Relaxed structures: NiSi3P4

In strained NiSi3P4, one Si atom in 12 (site 2 of 2) was replaced by Ga, As or Tl. All runs used one cell of 32 atoms, in which the atoms and the lattice normal to the strained plane relaxed.

NiSi3P4 (Fmm2), under +0.75% of biaxial strain in the (110) plane, relaxed in PBEsol (VASP):
{"group": "Fmm2", "cell": {"a": 7.266, "b": 7.356, "c": 10.432}, "sites": [["Ni", "4a", 0, 0, 0.9992], ["P", "8c", 0, 0.2407, 0.8822], ["P", "8d", 0.2407, 0, 0.1188], ["Si", "4a", 0, 0, 0.4994], ["Si", "8b", 0.25, 0.25, 0.2497]]}

Ga substituting for Si (site 2 of 2) in NiSi3P4 (Fmm2), under +0.75% of biaxial strain in the (110) plane, 1 in 12, relaxed in PBEsol (VASP):
{"group": "Imm2", "cell": {"a": 7.356, "b": 14.563, "c": 10.432}, "sites": [["Ga", "2a", 0, 0, 0.5004], ["Ni", "2a", 0, 0, 0.0006], ["Ni", "2b", 0, 0.5, 0], ["Ni", "4d", 0, 0.2488, 0.5009], ["P", "4c", 0.2353, 0.5, 0.1231], ["P", "4c", 0.2405, 0, 0.1178], ["P", "4d", 0, 0.1205, 0.8819], ["P", "4d", 0, 0.1319, 0.3748], ["P", "4d", 0, 0.3691, 0.3844], ["P", "4d", 0, 0.3798, 0.8796], ["P", "8e", 0.24, 0.2479, 0.6176], ["Si", "2b", 0, 0.5, 0.501], ["Si", "4d", 0, 0.2508, 0.0004], ["Si", "8e", 0.2477, 0.3758, 0.2525], ["Si", "8e", 0.2489, 0.1264, 0.248]]}

As substituting for Si (site 2 of 2) in NiSi3P4 (Fmm2), under +0.75% of biaxial strain in the (110) plane, 1 in 12, relaxed in PBEsol (VASP):
{"group": "Imm2", "cell": {"a": 7.356, "b": 14.583, "c": 10.432}, "sites": [["As", "2a", 0, 0, 0.5009], ["Ni", "2a", 0, 0, 0.0003], ["Ni", "2b", 0, 0.5, 0.9983], ["Ni", "4d", 0, 0.2498, 0.5022], ["P", "4c", 0.2267, 0.5, 0.1233], ["P", "4c", 0.2402, 0, 0.1173], ["P", "4d", 0, 0.12, 0.8812], ["P", "4d", 0, 0.1359, 0.3755], ["P", "4d", 0, 0.3698, 0.3838], ["P", "4d", 0, 0.3792, 0.8794], ["P", "8e", 0.2417, 0.2492, 0.6179], ["Si", "2b", 0, 0.5, 0.5011], ["Si", "4d", 0, 0.25, 0.9995], ["Si", "8e", 0.2486, 0.3743, 0.2526], ["Si", "8e", 0.2493, 0.3748, 0.7483]]}

Tl substituting for Si (site 2 of 2) in NiSi3P4 (Fmm2), under +0.75% of biaxial strain in the (110) plane, 1 in 12, relaxed in PBEsol (VASP):
{"group": "Imm2", "cell": {"a": 7.356, "b": 14.737, "c": 10.432}, "sites": [["Ni", "2a", 0, 0, 0], ["Ni", "2b", 0, 0.5, 0.9973], ["Ni", "4d", 0, 0.2478, 0.5016], ["P", "4c", 0.2172, 0.5, 0.1344], ["P", "4c", 0.2407, 0, 0.1171], ["P", "4d", 0, 0.1204, 0.8836], ["P", "4d", 0, 0.1411, 0.3631], ["P", "4d", 0, 0.3682, 0.3907], ["P", "4d", 0, 0.379, 0.8781], ["P", "8e", 0.2397, 0.2455, 0.6168], ["Si", "2b", 0, 0.5, 0.5011], ["Si", "4d", 0, 0.2513, 0.9999], ["Si", "8e", 0.2443, 0.3746, 0.257], ["Si", "8e", 0.249, 0.3721, 0.743], ["Tl", "2a", 0, 0, 0.4974]]}
